Magnetic moments of Zn4InFeO7 (P63/mmc)

The starting structure is that of Zn4InGaO7 (P63/mmc), with Ga replaced by Fe.

Method
VASP relaxed the atoms and the lattice in PBE+U, with PBE PAW potentials (O, Fe_pv, Zn, In_d), a 520 eV cutoff, Gaussian smearing of 0.05 eV, U = 5.3 eV on Fe d and 8×8×1 k-points along the computed cell's own vectors. r2SCAN was run once at that geometry, with no U, from the same starting spins. The spins are collinear and spin–orbit coupling is left out, so no moment has an orbital part. An atom's moment is the part within a sphere round it, so the atoms' moments needn't add up to the cell's. In a test, such moments on V to Ni lay typically 0.2 to 0.4 μB from measured ordered moments. In a test, a search of spin orders like the one below ended with antiparallel spins for three in four known antiferromagnets, and with parallel ones for seven in eight ferromagnets.

Computing times, on virtual CPUs of a shared Intel Xeon server
Method | k-points | Work | Runs | Total CPU time
PBE+U (VASP) | 8×8×1 | 1 cell of 26 atoms, relaxed | 3 | 92 min
r2SCAN (VASP) | 8×8×1 | 1 cell of 26 atoms, fixed geometry | 1 | 87 min
A total includes any relaxation, mostly from another method's geometry, and further runs for band edges, spin states, other properties or references, whose cells and meshes can differ.

The PBE+U formation energy is against the pure elements, each relaxed by the same method but with no U on Fe. It includes the fitted corrections of Wang et al. (2021) that the Materials Project uses: −0.687 eV for each O and −2.256 eV for each Fe. In a test on known compounds, such values lay typically 0.05 eV per atom from measured enthalpies, and over 0.18 in one case of ten. It doesn't show whether the crystal is stable against other compounds.

Structure
The crystal is hexagonal (P63/mmc). Its 26-atom cell in JSON:
{"lattice_angstrom": [[3.3421, 0.0, 0.0], [-1.6711, 2.8943, 0.0], [0.0, 0.0, 33.4779]], "species": ["O", "O", "O", "O", "O", "O", "O", "O", "O", "O", "O", "O", "O", "O", "Fe", "Fe", "Zn", "Zn", "Zn", "Zn", "Zn", "Zn", "Zn", "Zn", "In", "In"], "fractional": [[0.3333, 0.6667, 0.9673], [0.6667, 0.3333, 0.0327], [0.6667, 0.3333, 0.4673], [0.3333, 0.6667, 0.5327], [0.0, 0.0, 0.8894], [0.0, 0.0, 0.1106], [0.0, 0.0, 0.3894], [0.0, 0.0, 0.6106], [0.3333, 0.6667, 0.8111], [0.6667, 0.3333, 0.1889], [0.6667, 0.3333, 0.3111], [0.3333, 0.6667, 0.6889], [0.0, 0.0, 0.75], [0.0, 0.0, 0.25], [0.3333, 0.6667, 0.75], [0.6667, 0.3333, 0.25], [0.3333, 0.6667, 0.908], [0.6667, 0.3333, 0.092], [0.6667, 0.3333, 0.408], [0.3333, 0.6667, 0.592], [0.0, 0.0, 0.8297], [0.0, 0.0, 0.1703], [0.0, 0.0, 0.3297], [0.0, 0.0, 0.6703], [0.0, 0.0, 0.0], [0.0, 0.0, 0.5]]}

Spin moments in μB, in the same order of atoms:
PBE+U: 0.00 0.00 0.00 0.00 0.01 0.01 0.01 0.01 0.10 0.10 0.10 0.10 0.27 0.27 4.32 4.32 0.00 0.00 0.00 0.00 0.01 0.01 0.01 0.01 0.00 0.00
r2SCAN: 0.00 0.00 0.00 0.00 0.01 0.01 0.01 0.01 0.13 0.13 0.13 0.13 0.37 0.37 4.14 4.14 0.00 0.00 0.00 0.00 0.01 0.01 0.01 0.01 0.00 0.00

Results
Property | Method and value
Net spin moment of the 26-atom cell | PBE+U gives 10.00 μB, r2SCAN gives 9.99 μB
Formation energy | PBE+U gives −1.790 eV/atom
Volume | PBE+U gives 12.46 Å³ per atom

In PBE+U the state given has parallel spins, and a gap at the computed k-points. Its spins started with sizes of 5 μB on Fe. The crystal was first relaxed from a start with parallel spins, and one other pattern of signs was then tried at that geometry. The first state is the one given. The other had antiparallel spins that cancel, and lay within 1 meV per atom of Fe of it, above or below. So small a difference leaves the true order open. The relaxation kept the symmetry of the atoms and their starting spins. Any distortions of under 0.02 Å were then averaged out.

Experiment
The measured lattice constant c is 33.032 Å (Erichsen et al., 2014), while PBE+U gives 33.478 Å.